Orthorhombic Ta3MoAsP3 from first principles

The starting structure is that of TaP (P-6m2), with 1/4 of the Ta replaced by Mo and 1/4 of the P replaced by As in one ordered arrangement.

r2SCAN: meta-GGA DFT (our DFT code), gave the structure
PBEsol: plane-wave DFT (our DFT code), relaxed for itself

Computing times, on virtual CPUs of a shared AMD EPYC server
Method | k-points | One run
r2SCAN (our DFT code) | 12×7×7 | 2.3 min on 1 CPU
PBEsol (our DFT code) | 12×7×7 | 77 s on 1 CPU
r2SCAN-L (VASP) | 12×7×7 | not given
r2SCAN+D3(BJ)-ATM (our DFT code) | 12×7×7 | 87 s on 1 CPU
HSE06 (our DFT code) | 10×6×6 | 2.6 min on 6 CPUs
PBEsol+DMFT (w2dynamics) | 10×6×6 | not given
One run is the wall time to compute the 8-atom cell from scratch, at fixed geometry with those k-points, plus any analysis of its bands, orbitals and charges, which differs between methods. DMFT's k-points and times are for primitive cells, which can have fewer atoms, and one run covers its bands and all the iterations of its loop.

The formation energy's elemental references include orthorhombic P. The resistivity is only the part that phonons cause in a perfect, ordered crystal, by the Boltzmann equation with harmonic phonons and no thermal expansion. In tests, half of 74 compounds measured 1.1 to 2 times r2SCAN's value, or 1.2 to 2.1 times PBEsol's, in part from their defects. A quarter measured more, carbides often several times as much, and a few about a third less than was computed. Spin-orbit coupling is left out, and can matter with Ta: in tests with Ta, W, Re, Ir and Pt, leaving it out put the resistivity 4 to 36% low. The mean over directions is the inverse of the mean conductivity, and is near a polycrystal's value.

The crystal is orthorhombic (Amm2). Its primitive cell in extended XYZ format, in Å:
8
Lattice="3.2966 0 0 0 3.3347 5.7673 0 -3.3347 5.7673" pbc="T T T"
P 1.648 1.649 2.869
P 1.648 0 5.77
P 1.648 -1.649 2.869
As 1.648 0 0.029
Mo 0 0 1.991
Ta 0 -1.613 4.768
Ta 0 0 7.696
Ta 0 1.613 4.768

Method | Formation energy (eV/atom) | Volume per atom (Å³) | Resistivity from phonons at 300 K (mean over directions), in μΩ cm | Bulk modulus (GPa)
r2SCAN | −0.832 | 15.85 | 26.5 | n/a
PBEsol | −0.843 | 15.53 | 24.1 | 211

It has no band gap in r2SCAN, and the states at the Fermi level are mainly Ta d and Mo d. It has none in HSE06 either. Dynamical mean-field theory (PBEsol+DMFT in w2dynamics; U = 3.2 eV and J = 0.53 eV on Mo d; a static U of 2 eV on As p and 2 eV on P p) describes the paramagnet at 600 K. Such results depend on U and J, and some true Mott insulators stay metals. The paramagnet is a Fermi liquid. It has a mass enhancement of 1.0 and no large unscreened d moment.

At 0 K, r2SCAN finds no imaginary vibration in a supercell of 128 atoms.